Relaxed structures: Pb3CdSe2Te2

In Pb3CdSe2Te2, every Cd atom was replaced by Mg, Zn or Sn. Each began in the structure of Pb3CdSe2Te2, and the atoms and the lattice relaxed within its symmetry.

Pb3ZnSe2Te2 (R3m), unstable to distortion according to a learned potential, relaxed in r2SCAN:
{"group": "R3m", "cell": {"a": 4.343, "c": 44.8}, "sites": [["Pb", "3a", 0, 0, 0.1258], ["Pb", "3a", 0, 0, 0.3762], ["Pb", "3a", 0, 0, 0.8854], ["Se", "3a", 0, 0, 0.2525], ["Se", "3a", 0, 0, 0.7431], ["Te", "3a", 0, 0, 0.4987], ["Te", "3a", 0, 0, 0.9868], ["Zn", "3a", 0, 0, 0.6316]]}

Pb3SnSe2Te2 (R3m), relaxed in r2SCAN:
{"group": "R3m", "cell": {"a": 4.465, "c": 43.892}, "sites": [["Pb", "3a", 0, 0, 0.12], ["Pb", "3a", 0, 0, 0.6221], ["Pb", "3a", 0, 0, 0.8764], ["Se", "3a", 0, 0, 0.2518], ["Se", "3a", 0, 0, 0.7496], ["Sn", "3a", 0, 0, 0.3767], ["Te", "3a", 0, 0, 0.003], ["Te", "3a", 0, 0, 0.5004]]}

Pb3MgSe2Te2 (R3m), held on the lattice of Pb3CdSe2Te2, relaxed in PBEsol:
{"group": "R3m", "cell": {"a": 4.359, "c": 42.512}, "sites": [["Mg", "3a", 0, 0, 0.3783], ["Pb", "3a", 0, 0, 0.1193], ["Pb", "3a", 0, 0, 0.6262], ["Pb", "3a", 0, 0, 0.8784], ["Se", "3a", 0, 0, 0.2515], ["Se", "3a", 0, 0, 0.7426], ["Te", "3a", 0, 0, 0.0059], ["Te", "3a", 0, 0, 0.4979]]}

Pb3MgSe2Te2 (R3m), held on the lattice of Pb3CdSe2Te2, relaxed in r2SCAN:
{"group": "R3m", "cell": {"a": 4.411, "c": 43.162}, "sites": [["Mg", "3a", 0, 0, 0.6213], ["Pb", "3a", 0, 0, 0.1213], ["Pb", "3a", 0, 0, 0.3734], ["Pb", "3a", 0, 0, 0.8803], ["Se", "3a", 0, 0, 0.2579], ["Se", "3a", 0, 0, 0.7489], ["Te", "3a", 0, 0, 0.5024], ["Te", "3a", 0, 0, 0.9945]]}
